Crystal record: Sc6Se2Te3S (C2)

This crystal was modelled from Sc3SeS2 (Immm) by replacing 75% of the S by Te in an ordered pattern.

We optimised the atoms and lattice with plane-wave r2SCAN in VASP, keeping the symmetry. We then ran the hybrid HSE06 (VASP) on the result. For comparison we relaxed it with PBEsol (VASP) and the machine-learned potential PET-OMAD-S.

Computing times, on virtual CPUs of a shared Intel Xeon server
Method | k-points | One run
r2SCAN (VASP) | 6×6×6 | 3.4 min on 12 CPUs
PBEsol (VASP) | 6×6×6 | 3 min on 6 CPUs
HSE06 (VASP) | 4×3×4 | 51 min on 16 CPUs
PET-OMAD-S | n/a | under 1 s on 1 CPU
One run is the wall time to compute the 12-atom cell from scratch, at fixed geometry with those k-points, plus any analysis of its bands, orbitals and charges, which differs between methods.

Spin-orbit coupling is left out of the properties listed below, though the crystal holds Te. The formation energy's elemental references include the S8 molecule.

Method | Band gap (eV) | Formation energy (eV/atom) | Volume per atom (Å³) | Bulk modulus (GPa)
r2SCAN | 0.06 | −1.606 | 22.75 | n/a
HSE06 | 0.23 | n/a | n/a | n/a
PBEsol | 0.00 | −1.478 | 21.74 | n/a
PET-OMAD-S | n/a | −1.492 | 21.59 | 74

r2SCAN in the program GPAW has no result, as it didn't converge within the allowed steps. PBEsol in the program GPAW has no result, as it didn't converge within the allowed steps.

At 0 K, PET-OMAD-S finds no imaginary vibration at the zone centre. Its r2SCAN energy of mixing from Sc3SeS2 and Sc3SeTe2 in the Immm structure is −15 meV/atom.

Monoclinic, C2 (No. 5), with a = 6.968 Å, b = 11.986 Å, c = 6.922 Å, β = 109.2°
Te 2a (0, 0.4084, 0), 2b (0, 0.9212, 1/2), 2a (0, 0.0778, 0)
S 2b (0, 0.5833, 1/2)
Sc 4c (0.284, 0.2281, 0.276), 4c (0.212, 0.5945, 0.273), 4c (0.209, 0.4314, 0.712)
Se 2a (0, 0.7531, 0), 2b (0, 0.2482, 1/2)

Sc has 1 S at 2.48 to 2.49, 2 Se at 2.74 to 3.16 and 3 Te at 2.84 to 3.18 Å.